Crystal record: Cs2CdTe2O6 (R-3m)

Cs2CdTe2O6 was built from Cs2CdSe2O6 (R-3m) by replacing Se by Te.

VASP relaxed the cell in PBEsol, with PBE PAW potentials (O, Cd, Te, Cs_sv), a 520 eV cutoff, Gaussian smearing of 0.02 eV. That geometry also served for the hybrid HSE06@PBE (GPAW) and SCAN (VASP). A copy was also relaxed with the machine-learned potential SevenNet-0+D3(BJ).

Computing times, on virtual CPUs of a shared server
Method | k-points | One run
PBEsol (VASP) | 5×5×5 | not given
SCAN (VASP) | 5×5×5 | not given
HSE06@PBE (GPAW) | 3×3×3 | 4.9 min on 4 CPUs
SevenNet-0+D3(BJ) | n/a | under 1 s on 1 CPU
One run is the wall time to compute the 11-atom cell from scratch, at fixed geometry with those k-points, plus any analysis of its bands, orbitals and charges, which differs between methods.

The HSE06@PBE k-mesh misses a band edge, which was reached by a step of 0.12 eV along the PBEsol bands. Spin-orbit coupling is left out of the properties listed below, though the crystal holds Te. In PBEsol, the conduction edge lies off the points of symmetry and was only roughly located, which at times puts the electron mass 10% or more off.

data_Cs2CdTe2O6
_symmetry_space_group_name_H-M 'R-3m'
_symmetry_Int_Tables_number 166
_cell_length_a 6.046
_cell_length_b 6.046
_cell_length_c 20.751
_cell_angle_alpha 90
_cell_angle_beta 90
_cell_angle_gamma 120
loop_
_atom_site_label
_atom_site_fract_x
_atom_site_fract_y
_atom_site_fract_z
O1 0.1726 0.3451 0.0724
Te1 0 0 0.3651
Cd1 0 0 0
Cs1 0 0 0.1903

Cs has 3 O at 3.04 Å; Cd has 6 O at 2.35 Å; Te has 3 O at 1.88 Å.

Property | Method and value
Band gap (eV) | PBEsol gives 3.58, HSE06@PBE gives 4.79, SCAN gives 3.92
Formation energy (eV/atom) | PBEsol gives −1.375, SevenNet-0+D3(BJ) gives −1.419
Volume per atom (Å³) | PBEsol gives 19.90, SevenNet-0+D3(BJ) gives 20.23
Bulk modulus (GPa) | SevenNet-0+D3(BJ) gives 42
Harmonic-mean electron mass (m_e) | PBEsol gives 2.125

In PBEsol the gap is indirect; the valence edge is mainly O p; the conduction edge is mainly O p and Te p.

At 0 K, SevenNet-0+D3(BJ) finds no imaginary vibration in a supercell of 44 atoms.